Relaxed structures: Sc2Ru3Co

One point defect at a time was put into Sc2Ru3Co: Co vacancy; Sc-on-Ru antisite. The perfect cell has 24 atoms. Its lattice was held, and the atoms relaxed.

A neutral Co vacancy in Sc2Ru3Co (R-3m), 24-atom cell, spin-polarized, relaxed in r2SCAN:
{"group": "R-3m", "cell": {"a": 10.257, "c": 12.282}, "sites": [["Co", "9e", 0, 0.5, 0], ["Ru", "18g", 0, 0.2505, 0.5], ["Ru", "18h", 0.0817, 0.1634, 0.165], ["Sc", "6c", 0, 0, 0.3759], ["Sc", "18h", 0.0019, 0.501, 0.3759]]}

A neutral Co vacancy in Sc2Ru3Co (R-3m), 24-atom cell, spin-polarized, relaxed in PBEsol:
{"group": "R-3m", "cell": {"a": 10.135, "c": 12.242}, "sites": [["Co", "9e", 0, 0.5, 0], ["Ru", "18g", 0, 0.2505, 0.5], ["Ru", "18h", 0.0822, 0.1645, 0.1657], ["Sc", "6c", 0, 0, 0.3762], ["Sc", "18h", 0.0031, 0.5016, 0.3755]]}

A neutral Sc-on-Ru antisite in Sc2Ru3Co (R-3m), 24-atom cell, spin-polarized, relaxed in r2SCAN:
{"group": "C2/m", "cell": {"a": 10.105, "b": 10.257, "c": 7.199, "beta": 91.22}, "sites": [["Co", "4h", 0, 0.2479, 0.5], ["Co", "4i", 0.2437, 0, 0.0041], ["Ru", "2a", 0, 0, 0], ["Ru", "4f", 0.25, 0.25, 0.5], ["Ru", "8j", 0.1251, 0.3748, 0.7479], ["Ru", "8j", 0.126, 0.1245, 0.7503], ["Sc", "2b", 0, 0.5, 0], ["Sc", "4i", 0.1206, 0, 0.3806], ["Sc", "4i", 0.1282, 0.5, 0.3857], ["Sc", "8j", 0.1274, 0.2413, 0.128]]}

A neutral Sc-on-Ru antisite in Sc2Ru3Co (R-3m), 24-atom cell, spin-polarized, relaxed in PBEsol:
{"group": "C2/m", "cell": {"a": 10.042, "b": 10.135, "c": 7.134, "beta": 90.75}, "sites": [["Co", "4h", 0, 0.2477, 0.5], ["Co", "4i", 0.2438, 0, 0.0056], ["Ru", "2a", 0, 0, 0], ["Ru", "4f", 0.25, 0.25, 0.5], ["Ru", "8j", 0.125, 0.3748, 0.7476], ["Ru", "8j", 0.1259, 0.1247, 0.7504], ["Sc", "2b", 0, 0.5, 0], ["Sc", "4i", 0.121, 0, 0.38], ["Sc", "4i", 0.1279, 0.5, 0.3851], ["Sc", "8j", 0.1275, 0.2414, 0.1282]]}
